Crystal record: Pb3ZnSeTe3 (Cm)

Pb3ZnSeTe3 was modelled from Cd3ZnSeTe3 (Cm; itself made from CdTe by substitution) by replacing Cd by Pb.

How was it computed?
The geometry is from PBEsol (our DFT code, 420 eV cutoff) under symmetry constraints. Values from the hybrid HSE06 (our DFT code) and the machine-learned potential MACE-MPA-0 follow a separate relaxation.

Computing times, on virtual CPUs of a shared Intel Xeon server
Method | k-points | One run
PBEsol (our DFT code) | 6×6×3 | 4.5 min on 1 CPU
r2SCAN (our DFT code) | 6×6×3 | 2.1 min on 2 CPUs
HSEsol (VASP) | 3×3×2 | not given
HSE06 (our DFT code) | 4×4×2 | 3.7 min on 2 CPUs
MACE-MPA-0 | n/a | under 1 s on 1 CPU
One run is the wall time to compute the 8-atom cell from scratch, at fixed geometry with those k-points, plus any analysis of its bands, orbitals and charges, which differs between methods. Semilocal runs correct the energies, forces and stresses of HSE06 (our DFT code) for a coarse k-mesh, and a single run's time leaves them out.

An atom moved by 1.1 Å as the cell relaxed, so its bonds may not be those that it was built with. The cell's proportions changed by 82% as it relaxed. Spin-orbit coupling is left out of the properties listed below, though the crystal holds Pb and Te. The HSE06 k-mesh is coarse, which can put its gap about 0.1 eV off. A review of the runs doubts the band gap, as the k-points may have missed a band edge, or a crossing of bands.

What does the calculation predict?
Band gap (eV): PBEsol gives 0.43, HSE06 gives 1.17
Formation energy (eV/atom): PBEsol gives −0.339, HSE06 gives −0.467, MACE-MPA-0 gives −0.410
Volume per atom (Å³): PBEsol gives 31.29, HSE06 gives 33.33, MACE-MPA-0 gives 34.57
Bulk modulus (GPa): PBEsol gives 29, MACE-MPA-0 gives 17

In PBEsol the gap is direct; the valence edge is mainly Te p. With 7×7×4 k-points in place of 6×6×3, PBEsol gives a band gap of 0.36 eV.

What is known of its stability?
At 0 K, PBEsol finds no imaginary vibration at the zone centre.

Where are the atoms?
The crystal is monoclinic (Cm). Its primitive cell in extended XYZ format, in Å:
8
Lattice="9.5653 -2.2109 -1.3067 9.5653 2.2109 -1.3067 -3.1232 0 6.3449" pbc="T T T"
Zn 15.799 0 3.492
Se 17.412 0 -0.966
Pb 8.454 0 2.15
Pb 13.575 0 -0.194
Pb 2.923 0 5.114
Te -0.681 0 5.963
Te 11.523 0 1.937
Te 5.468 0 3.401